Relaxed structures: SiO2

One point defect at a time was put into SiO2: O vacancy (site 1 of 2); O vacancy (site 2 of 2); Cu interstitial. The perfect cell has 24 atoms. Its lattice was held, and the atoms relaxed.

A neutral Cu interstitial in SiO2 (Pna21), 24-atom cell, spin-polarized, relaxed in PBE:
25
Lattice="-5.1335 0 -5.0839 5.1335 0 -5.0839 0 -7.1138 -5.0839" pbc="T T T"
O 0.884 -5.639 -12.965
Si -0.184 -4.441 -12.711
O 2.514 -6.759 -11.188
O -2.608 -6.73 -11.171
O -0.107 -3.918 -11.172
Si 0.176 -2.676 -10.166
O 0.153 -3.218 -8.639
O -1.639 -5.131 -7.971
O 3.458 -5.022 -7.904
O 0.885 -5.632 -7.845
Si -2.766 -6.257 -7.64
Si 2.379 -6.198 -7.62
Si -0.203 -4.443 -7.627
Cu -2.623 -2.659 -7.557
O -0.098 -3.927 -6.083
O -3.463 -2.079 -5.388
O 1.661 -2.074 -5.395
O 4.247 -1.473 -5.325
O -0.876 -1.442 -5.307
Si 0.174 -2.663 -5.098
Si -2.385 -0.881 -5.095
Si 2.745 -0.896 -5.091
O 0.042 -3.187 -3.56
O -2.584 -0.411 -3.554
O 2.603 -0.326 -3.57
